Relaxed structures: InAs

Biaxial strain was applied to InAs in the (0001) plane. Positive strain is tensile. The atoms and the rest of the lattice relaxed, so that the only stress is the imposed one.

InAs (P63mc), -0.5% biaxial strain in the (0001) plane, relaxed in PBEsol (GPAW):
{"group": "P6_3mc", "cell": {"a": 4.267, "c": 7.068}, "sites": [["As", "2b", "1/3", "2/3", 0.3742], ["In", "2b", "1/3", "2/3", 0.0013]]}

InAs (P63mc), +0.5% biaxial strain in the (0001) plane, relaxed in PBEsol (GPAW):
{"group": "P6_3mc", "cell": {"a": 4.31, "c": 7.028}, "sites": [["As", "2b", "1/3", "2/3", 0.3755], ["In", "2b", "1/3", "2/3", 0]]}

InAs (P63mc), +1% biaxial strain in the (0001) plane, relaxed in PBEsol (GPAW):
{"group": "P6_3mc", "cell": {"a": 4.331, "c": 7.008}, "sites": [["As", "2b", "1/3", "2/3", 0.3762], ["In", "2b", "1/3", "2/3", 0.9993]]}

InAs (P63mc), +1% biaxial strain in the (0001) plane, other dimensions held, relaxed in PBEsol (GPAW):
{"group": "P6_3mc", "cell": {"a": 4.331, "c": 7.048}, "sites": [["As", "2b", "1/3", "2/3", 0.3757], ["In", "2b", "1/3", "2/3", 0.9998]]}
